Crystal record: Pb4Hg2SeTe5 (Cm)

Pb4Hg2SeTe5 was derived from Cd4Hg2SeTe5 (Cm; itself made from CdTe by substitution) by replacing Cd by Pb.

How was it computed?
We optimised the atoms and lattice with plane-wave r2SCAN in VASP, keeping the symmetry. We then ran the hybrid HSE06 (VASP) on the result. For comparison we relaxed it with PBEsol (VASP).

Computing times, on virtual CPUs of a shared Intel Xeon server
Method | k-points | One run
r2SCAN (VASP) | 7×7×3 | not given
r2SCAN (GPAW) | 7×7×3 | 16 min on 8 CPUs
PBEsol (VASP) | 7×7×3 | not given
LAK (VASP) | 7×7×3 | not given
MN15-L (VASP) | 7×7×3 | not given
M08-HX (VASP) | 4×4×2 | not given
HSE06 (VASP) | 4×4×2 | not given
One run is the wall time to compute the 12-atom cell from scratch, at fixed geometry with those k-points, plus any analysis of its bands, orbitals and charges, which differs between methods.

An atom moved by 1.3 Å as the cell relaxed, so its bonds may not be those that it was built with. The cell's proportions changed by 28% as it relaxed. Spin-orbit coupling is left out of the properties listed below, though the crystal holds Hg, Pb and Te.

Where are the atoms?
Monoclinic, Cm (No. 8), with a = 15.857 Å, b = 4.526 Å, c = 12.899 Å, β = 98.7°
Se 2a (0.3694, 0, 0.3005)
Pb 2a (0.4854, 0, 0.1456), 2a (0.2301, 0, 0.0737), 2a (0.9409, 0, 0.4224), 2a (0.6807, 0, 0.7565)
Te 2a (0.6197, 0, 0.9726), 2a (0.3462, 0, 0.8734), 2a (0.0969, 0, 0.2510), 2a (0.0533, 0, 0.6733), 2a (0.7805, 0, 0.5434)
Hg 2a (0.2167, 0, 0.4345), 2a (0.9301, 0, 0.8030)

What does the calculation predict?
Band gap (eV): r2SCAN gives 0.76, HSE06 gives 1.02, PBEsol gives 0.23
Formation energy (eV/atom): r2SCAN gives −0.318, PBEsol gives −0.192
Volume per atom (Å³): r2SCAN gives 38.13, PBEsol gives 36.12
Harmonic-mean electron mass (m_e): r2SCAN gives 0.226

In r2SCAN the gap is indirect; the valence edge is mainly Te p and Pb s. M08-HX typically makes a semiconductor's gap 2.1 eV too wide. The hybrid M08-HX in the program VASP disagrees on the band gap, giving 3.13 eV.

What is known of its stability?
At 0 K, the machine-learned potential MACE-MPA-0 finds a vibration that is very soft or unstable.